Crystal record: Rb2TeBrCl5 (I4mm)

This crystal was built from Rb2TeCl6 (Fm-3m) by replacing 16.7% of the Cl by Br in an ordered pattern.

How was it computed?
The DFT code relaxed the cell in LDA, with the DFT code's soft PAW datasets, plane waves to 420 eV, Gaussian smearing of 0.02 eV. A copy was also relaxed with the machine-learned potential MACE-MPA-0 and r2SCAN.

Computing times, on virtual CPUs of a shared Intel Xeon (Granite Rapids) server
Method | k-points | Work | Runs | Total CPU time
LDA | 4×4×4 | 5 cells of 9 atoms, relaxed, with phonons and permittivity | 144 | 89 min
r2SCAN | 4×4×4 | 5 cells of 9 atoms, relaxed, with phonons and permittivity | 94 | 3.6 h
MACE-MPA-0 | n/a | 5 cells of 9 atoms, relaxed, some with phonons | 118 | 1.6 min
This crystal was computed as one of a series. A total includes any relaxation, mostly from another method's geometry, and further runs for band edges, spin states, other properties or references, whose cells and meshes can differ.

Spin-orbit coupling is left out of the properties listed below, though the crystal holds Te. The formation energy's elemental references include the Br2 molecule.

What does the calculation predict?
Band gap (eV): LDA gives 2.00, r2SCAN gives 2.58
Formation energy (eV/atom): LDA gives −1.461, MACE-MPA-0 gives −1.383
Volume per atom (Å³): LDA gives 27.68, MACE-MPA-0 gives 34.23, r2SCAN gives 31.41
Harmonic-mean electron mass (m_e): LDA gives 0.424
Harmonic-mean hole mass (m_e): LDA gives 1.31
Mean electronic permittivity: LDA gives 4.00, r2SCAN gives 3.26

In LDA the gap is indirect; the valence edge is mainly Cl p and Br p; the conduction edge is mainly Te p and Cl p.

What is known of its stability?
At 0 K, LDA finds it unstable, with imaginary vibration at the zone centre (down to 26i cm⁻¹).

Where are the atoms?
data_Rb2TeBrCl5
_symmetry_space_group_name_H-M 'I4mm'
_symmetry_Int_Tables_number 107
_cell_length_a 7.048
_cell_length_b 7.048
_cell_length_c 10.029
_cell_angle_alpha 90
_cell_angle_beta 90
_cell_angle_gamma 90
loop_
_atom_site_label
_atom_site_fract_x
_atom_site_fract_y
_atom_site_fract_z
Br1 0 0 0.7369
Cl1 0.2531 0.2531 0.0003
Cl2 0 0 0.255
Rb1 0 0.5 0.2524
Te1 0 0 0.002